Relaxed structures: La3Sc2N5

Biaxial strain was applied to La3Sc2N5 in the (001) plane. Positive strain is tensile. Indices refer to the conventional cell of the ordered crystal (C2/m). The atoms and the rest of the lattice relaxed, so that the only stress is the imposed one.

La3Sc2N5 (C2/m), +0.5% biaxial strain in the (001) plane, relaxed in PBEsol (VASP):
{"group": "C2/m", "cell": {"a": 11.843, "b": 3.485, "c": 8.581, "beta": 119.62}, "sites": [["La", "2b", 0, 0.5, 0], ["La", "4i", 0.0986, 0, 0.404], ["N", "2d", 0, 0.5, 0.5], ["N", "4i", 0.1194, 0, 0.9109], ["N", "4i", 0.2132, 0.5, 0.2855], ["Sc", "4i", 0.2087, 0.5, 0.8195]]}

La3Sc2N5 (C2/m), +1% biaxial strain in the (001) plane, relaxed in PBEsol (VASP):
{"group": "C2/m", "cell": {"a": 11.902, "b": 3.502, "c": 8.571, "beta": 119.82}, "sites": [["La", "2b", 0, 0.5, 0], ["La", "4i", 0.0985, 0, 0.4045], ["N", "2d", 0, 0.5, 0.5], ["N", "4i", 0.1195, 0, 0.9115], ["N", "4i", 0.2132, 0.5, 0.2859], ["Sc", "4i", 0.2089, 0.5, 0.8197]]}

La3Sc2N5 (C2/m), +1.5% biaxial strain in the (001) plane, relaxed in PBEsol (VASP):
{"group": "C2/m", "cell": {"a": 11.961, "b": 3.52, "c": 8.562, "beta": 120.04}, "sites": [["La", "2b", 0, 0.5, 0], ["La", "4i", 0.0983, 0, 0.4049], ["N", "2d", 0, 0.5, 0.5], ["N", "4i", 0.1196, 0, 0.912], ["N", "4i", 0.2133, 0.5, 0.2861], ["Sc", "4i", 0.2091, 0.5, 0.8198]]}

La3Sc2N5 (C2/m), +1.5% biaxial strain in the (001) plane, other dimensions held, relaxed in PBEsol (VASP):
{"group": "C2/m", "cell": {"a": 11.961, "b": 3.52, "c": 8.625, "beta": 119.79}, "sites": [["La", "2b", 0, 0.5, 0], ["La", "4i", 0.0985, 0, 0.4055], ["N", "2d", 0, 0.5, 0.5], ["N", "4i", 0.1198, 0, 0.9123], ["N", "4i", 0.2125, 0.5, 0.2859], ["Sc", "4i", 0.21, 0.5, 0.821]]}
